Crystal record: CaRuBN (P4/nmm)

The starting structure is a calculated one from the Alexandria database (agm002255348).

How was it computed?
r2SCAN: meta-GGA DFT (our DFT code), gave the structure
HSE06: hybrid DFT (our DFT code), at the r2SCAN geometry
PBEsol: plane-wave DFT (our DFT code), relaxed for itself
PET-OMAD-S: machine-learned potential, relaxed for itself

Computing times, on virtual CPUs of a shared AMD EPYC server
Method | k-points | One run
r2SCAN (our DFT code) | 11×11×5 | 36 s on 1 CPU
r2SCAN (VASP) | 11×11×5 | not given
PBEsol (our DFT code) | 11×11×5 | 23 s on 1 CPU
v2-sregTM (VASP) | 11×11×5 | not given
r2SCAN (our DFT code, second run) | 11×11×5 | 24 s on 1 CPU
HSE06 (our DFT code) | 10×10×5 | 65 s on 6 CPUs
HSEsol (our DFT code) | 10×10×5 | 73 s on 6 CPUs
PET-OMAD-S | n/a | under 1 s on 1 CPU
One run is the wall time to compute the 8-atom cell from scratch, at fixed geometry with those k-points, plus any analysis of its bands, orbitals and charges, which differs between methods.

HSE06 tends to make a metal's bands too wide and its moments too large, so a GGA is often nearer to measurement. The density of states is a broadened average over interpolated bands, and can be 20% or more from the value at the Fermi level itself.

Where are the atoms?
The crystal is tetragonal, P4/nmm (No. 129, origin choice 1), with a = 3.587 Å, c = 8.027 Å. Its sites are B 2c (0, 1/2, 0.180); N 2c (0, 1/2, 0.351); Ca 2c (1/2, 0, 0.348); Ru 2a (0, 0, 0).

What is known of its stability?
At 0 K, PBEsol finds no imaginary vibration at the zone centre.

What does the calculation predict?
Property | r2SCAN | HSE06 | PBEsol | PET-OMAD-S
Formation energy (eV/atom) | −0.795 | n/a | −0.719 | −0.757
Volume per atom (Å³) | 12.91 | n/a | 12.68 | 12.67
Bulk modulus (GPa) | n/a | n/a | 157 | 156
Density of states at E_F (states/eV per atom) | 0.49 | 0.40 | 0.51 | n/a
Shear modulus (GPa) | n/a | n/a | 58 | 81
Debye temperature from elasticity (K) | n/a | n/a | 468 | 550
Highest phonon at Γ (cm⁻¹) | n/a | n/a | 1303 | 1301

It has no band gap in r2SCAN, and the states at the Fermi level are mainly Ru d. It has none in HSE06 or HSEsol either.